Relaxed structures: InAlSb2

One point defect at a time was put into InAlSb2: Sb-on-Al antisite; Al-on-In antisite. The perfect cell has 28 atoms. Its lattice was held, and the atoms relaxed.

A neutral Sb-on-Al antisite in InAlSb2 (R3m), 28-atom cell, relaxed in PBEsol (VASP):
{"group": "R3", "cell": {"a": 11.866, "c": 21.96}, "sites": [["Al", "9b", 0.0374, 0.2298, 0.6679], ["Al", "9b", 0.1433, 0.707, 0.9988], ["In", "3a", 0, 0, 0.5012], ["In", "9b", 0.049, 0.2426, 0.1662], ["In", "9b", 0.1405, 0.7156, 0.5021], ["Sb", "3a", 0, 0, 0.124], ["Sb", "3a", 0, 0, 0.629], ["Sb", "3a", 0, 0, 0.9935], ["Sb", "9b", 0.0419, 0.235, 0.2946], ["Sb", "9b", 0.0472, 0.2353, 0.7891], ["Sb", "9b", 0.1225, 0.723, 0.6292], ["Sb", "9b", 0.1438, 0.7131, 0.1195]]}

A neutral Al-on-In antisite in InAlSb2 (R3m), 28-atom cell, relaxed in PBEsol (VASP):
{"group": "R3", "cell": {"a": 11.866, "c": 21.96}, "sites": [["Al", "3a", 0, 0, 0.4285], ["Al", "3a", 0, 0, 0.9288], ["Al", "9b", 0.0474, 0.2365, 0.0939], ["Al", "9b", 0.1439, 0.7134, 0.4291], ["In", "9b", 0.0498, 0.2407, 0.5951], ["In", "9b", 0.1428, 0.7168, 0.9297], ["Sb", "3a", 0, 0, 0.0521], ["Sb", "3a", 0, 0, 0.5498], ["Sb", "9b", 0.0472, 0.2383, 0.7239], ["Sb", "9b", 0.0497, 0.2378, 0.2156], ["Sb", "9b", 0.1418, 0.7134, 0.0585], ["Sb", "9b", 0.1505, 0.7114, 0.5511]]}
